Relaxed structures: GaAl3Sb4

In GaAl3Sb4, every Sb atom was replaced by N, As or Bi. Each began in the structure of GaAl3Sb4, and the atoms and the lattice relaxed within its symmetry.

GaAl3Sb4 (P-4m2), relaxed in r2SCAN (our DFT code):
{"group": "P-4m2", "cell": {"a": 4.365, "c": 12.312}, "sites": [["Al", "1d", 0, 0, 0.5], ["Al", "2f", 0.5, 0.5, 0.2491], ["Ga", "1a", 0, 0, 0], ["Sb", "2g", 0, 0.5, 0.124], ["Sb", "2g", 0, 0.5, 0.6255]]}

GaAl3Sb4 (P-4m2), relaxed in AM05 (VASP):
{"group": "P-4m2", "cell": {"a": 4.366, "c": 12.308}, "sites": [["Al", "1d", 0, 0, 0.5], ["Al", "2f", 0.5, 0.5, 0.249], ["Ga", "1a", 0, 0, 0], ["Sb", "2g", 0, 0.5, 0.1237], ["Sb", "2g", 0, 0.5, 0.6255]]}

GaAl3As4 (P-4m2), relaxed in r2SCAN (our DFT code):
{"group": "P-4m2", "cell": {"a": 4.016, "c": 11.334}, "sites": [["Al", "1d", 0, 0, 0.5], ["Al", "2f", 0.5, 0.5, 0.2497], ["As", "2g", 0, 0.5, 0.1252], ["As", "2g", 0, 0.5, 0.6252], ["Ga", "1a", 0, 0, 0]]}

GaAl3Bi4 (P-4m2), relaxed in r2SCAN (our DFT code):
{"group": "P-4m2", "cell": {"a": 4.514, "c": 12.671}, "sites": [["Al", "1d", 0, 0, 0.5], ["Al", "2f", 0.5, 0.5, 0.2495], ["Bi", "2g", 0, 0.5, 0.1245], ["Bi", "2g", 0, 0.5, 0.6252], ["Ga", "1a", 0, 0, 0]]}

GaAl3Bi4 (P-4m2), relaxed in PBEsol (our DFT code):
{"group": "P-4m2", "cell": {"a": 4.505, "c": 12.61}, "sites": [["Al", "1d", 0, 0, 0.5], ["Al", "2f", 0.5, 0.5, 0.2495], ["Bi", "2g", 0, 0.5, 0.1243], ["Bi", "2g", 0, 0.5, 0.6253], ["Ga", "1a", 0, 0, 0]]}

GaAl3Bi4 (P-4m2), relaxed in AM05 (VASP):
{"group": "P-4m2", "cell": {"a": 4.527, "c": 12.68}, "sites": [["Al", "1d", 0, 0, 0.5], ["Al", "2f", 0.5, 0.5, 0.2494], ["Bi", "2g", 0, 0.5, 0.1241], ["Bi", "2g", 0, 0.5, 0.6253], ["Ga", "1a", 0, 0, 0]]}

GaAl3Bi4 (P-4m2), held on the lattice of GaAl3Sb4, relaxed in r2SCAN (our DFT code):
{"group": "P-4m2", "cell": {"a": 4.365, "c": 12.312}, "sites": [["Al", "1d", 0, 0, 0.5], ["Al", "2f", 0.5, 0.5, 0.2494], ["Bi", "2g", 0, 0.5, 0.1245], ["Bi", "2g", 0, 0.5, 0.6253], ["Ga", "1a", 0, 0, 0]]}

GaAl3Bi4 (P-4m2), held on the lattice of GaAl3Sb4, relaxed in PBEsol (our DFT code):
{"group": "P-4m2", "cell": {"a": 4.351, "c": 12.262}, "sites": [["Al", "1d", 0, 0, 0.5], ["Al", "2f", 0.5, 0.5, 0.2494], ["Bi", "2g", 0, 0.5, 0.1242], ["Bi", "2g", 0, 0.5, 0.6253], ["Ga", "1a", 0, 0, 0]]}
